Relaxed structures: Pt2ZnGe2

Hydrostatic pressure was applied to Pt2ZnGe2. The atoms and the lattice relaxed at each pressure.

Pt2ZnGe2 (P-3m1), relaxed in r2SCAN:
{"group": "P-3m1", "cell": {"a": 4.329, "c": 5.172}, "sites": [["Ge", "2d", "1/3", "2/3", 0.6724], ["Pt", "2d", "1/3", "2/3", 0.1859], ["Zn", "1a", 0, 0, 0]]}

Pt2ZnGe2 (P-3m1), relaxed in r2SCAN+D3(BJ):
{"group": "P-3m1", "cell": {"a": 4.301, "c": 5.154}, "sites": [["Ge", "2d", "1/3", "2/3", 0.6716], ["Pt", "2d", "1/3", "2/3", 0.1862], ["Zn", "1a", 0, 0, 0]]}

Pt2ZnGe2 (P-3m1), relaxed in HSE03:
{"group": "P-3m1", "cell": {"a": 4.39, "c": 5.056}, "sites": [["Ge", "2d", "1/3", "2/3", 0.6672], ["Pt", "2d", "1/3", "2/3", 0.1751], ["Zn", "1a", 0, 0, 0]]}

Pt2ZnGe2 (P-3m1), at 2 GPa, relaxed in r2SCAN:
{"group": "P-3m1", "cell": {"a": 4.306, "c": 5.155}, "sites": [["Ge", "2d", "1/3", "2/3", 0.6718], ["Pt", "2d", "1/3", "2/3", 0.1862], ["Zn", "1a", 0, 0, 0]]}

Pt2ZnGe2 (P-3m1), at 2 GPa, relaxed in PBEsol:
{"group": "P-3m1", "cell": {"a": 4.283, "c": 5.157}, "sites": [["Ge", "2d", "1/3", "2/3", 0.6686], ["Pt", "2d", "1/3", "2/3", 0.1806], ["Zn", "1a", 0, 0, 0]]}

Pt2ZnGe2 (P-3m1), at 2 GPa, relaxed in r2SCAN+D3(BJ):
{"group": "P-3m1", "cell": {"a": 4.279, "c": 5.138}, "sites": [["Ge", "2d", "1/3", "2/3", 0.6712], ["Pt", "2d", "1/3", "2/3", 0.1865], ["Zn", "1a", 0, 0, 0]]}

Pt2ZnGe2 (P-3m1), at 2 GPa, relaxed in HSE06:
{"group": "P-3m1", "cell": {"a": 4.371, "c": 5.013}, "sites": [["Ge", "2d", "1/3", "2/3", 0.6657], ["Pt", "2d", "1/3", "2/3", 0.1739], ["Zn", "1a", 0, 0, 0]]}

Pt2ZnGe2 (P-3m1), at 2 GPa, relaxed in HSE03:
{"group": "P-3m1", "cell": {"a": 4.364, "c": 5.045}, "sites": [["Ge", "2d", "1/3", "2/3", 0.667], ["Pt", "2d", "1/3", "2/3", 0.1757], ["Zn", "1a", 0, 0, 0]]}

Pt2ZnGe2 (P-3m1), at 4 GPa, relaxed in r2SCAN:
{"group": "P-3m1", "cell": {"a": 4.285, "c": 5.137}, "sites": [["Ge", "2d", "1/3", "2/3", 0.6712], ["Pt", "2d", "1/3", "2/3", 0.1862], ["Zn", "1a", 0, 0, 0]]}

Pt2ZnGe2 (P-3m1), at 4 GPa, relaxed in PBEsol:
{"group": "P-3m1", "cell": {"a": 4.262, "c": 5.141}, "sites": [["Ge", "2d", "1/3", "2/3", 0.6679], ["Pt", "2d", "1/3", "2/3", 0.1806], ["Zn", "1a", 0, 0, 0]]}

Pt2ZnGe2 (P-3m1), at 4 GPa, relaxed in r2SCAN+D3(BJ):
{"group": "P-3m1", "cell": {"a": 4.259, "c": 5.122}, "sites": [["Ge", "2d", "1/3", "2/3", 0.6706], ["Pt", "2d", "1/3", "2/3", 0.1865], ["Zn", "1a", 0, 0, 0]]}

Pt2ZnGe2 (P-3m1), at 4 GPa, relaxed in HSE06:
{"group": "P-3m1", "cell": {"a": 4.345, "c": 5.004}, "sites": [["Ge", "2d", "1/3", "2/3", 0.6657], ["Pt", "2d", "1/3", "2/3", 0.1747], ["Zn", "1a", 0, 0, 0]]}

Pt2ZnGe2 (P-3m1), at 4 GPa, relaxed in HSE03:
{"group": "P-3m1", "cell": {"a": 4.34, "c": 5.033}, "sites": [["Ge", "2d", "1/3", "2/3", 0.6667], ["Pt", "2d", "1/3", "2/3", 0.1763], ["Zn", "1a", 0, 0, 0]]}

Pt2ZnGe2 (P-3m1), at 6 GPa, relaxed in r2SCAN:
{"group": "P-3m1", "cell": {"a": 4.265, "c": 5.124}, "sites": [["Ge", "2d", "1/3", "2/3", 0.6708], ["Pt", "2d", "1/3", "2/3", 0.1865], ["Zn", "1a", 0, 0, 0]]}

Pt2ZnGe2 (P-3m1), at 6 GPa, relaxed in PBEsol:
{"group": "P-3m1", "cell": {"a": 4.242, "c": 5.127}, "sites": [["Ge", "2d", "1/3", "2/3", 0.6672], ["Pt", "2d", "1/3", "2/3", 0.1806], ["Zn", "1a", 0, 0, 0]]}

Pt2ZnGe2 (P-3m1), at 6 GPa, relaxed in r2SCAN+D3(BJ):
{"group": "P-3m1", "cell": {"a": 4.241, "c": 5.108}, "sites": [["Ge", "2d", "1/3", "2/3", 0.6701], ["Pt", "2d", "1/3", "2/3", 0.1864], ["Zn", "1a", 0, 0, 0]]}

Pt2ZnGe2 (P-3m1), at 6 GPa, relaxed in HSE06:
{"group": "P-3m1", "cell": {"a": 4.323, "c": 4.993}, "sites": [["Ge", "2d", "1/3", "2/3", 0.6658], ["Pt", "2d", "1/3", "2/3", 0.1758], ["Zn", "1a", 0, 0, 0]]}

Pt2ZnGe2 (P-3m1), at 6 GPa, relaxed in HSE03:
{"group": "P-3m1", "cell": {"a": 4.317, "c": 5.021}, "sites": [["Ge", "2d", "1/3", "2/3", 0.6666], ["Pt", "2d", "1/3", "2/3", 0.177], ["Zn", "1a", 0, 0, 0]]}

Pt2ZnGe2 (P-3m1), at 8 GPa, relaxed in r2SCAN:
{"group": "P-3m1", "cell": {"a": 4.246, "c": 5.109}, "sites": [["Ge", "2d", "1/3", "2/3", 0.6703], ["Pt", "2d", "1/3", "2/3", 0.1865], ["Zn", "1a", 0, 0, 0]]}

Pt2ZnGe2 (P-3m1), at 8 GPa, relaxed in PBEsol:
{"group": "P-3m1", "cell": {"a": 4.224, "c": 5.114}, "sites": [["Ge", "2d", "1/3", "2/3", 0.6665], ["Pt", "2d", "1/3", "2/3", 0.1805], ["Zn", "1a", 0, 0, 0]]}

Pt2ZnGe2 (P-3m1), at 8 GPa, relaxed in r2SCAN+D3(BJ):
{"group": "P-3m1", "cell": {"a": 4.223, "c": 5.093}, "sites": [["Ge", "2d", "1/3", "2/3", 0.6695], ["Pt", "2d", "1/3", "2/3", 0.1862], ["Zn", "1a", 0, 0, 0]]}

Pt2ZnGe2 (P-3m1), at 8 GPa, relaxed in HSE06:
{"group": "P-3m1", "cell": {"a": 4.301, "c": 4.984}, "sites": [["Ge", "2d", "1/3", "2/3", 0.6658], ["Pt", "2d", "1/3", "2/3", 0.1767], ["Zn", "1a", 0, 0, 0]]}

Pt2ZnGe2 (P-3m1), at 8 GPa, relaxed in HSE03:
{"group": "P-3m1", "cell": {"a": 4.296, "c": 5.01}, "sites": [["Ge", "2d", "1/3", "2/3", 0.6665], ["Pt", "2d", "1/3", "2/3", 0.1779], ["Zn", "1a", 0, 0, 0]]}
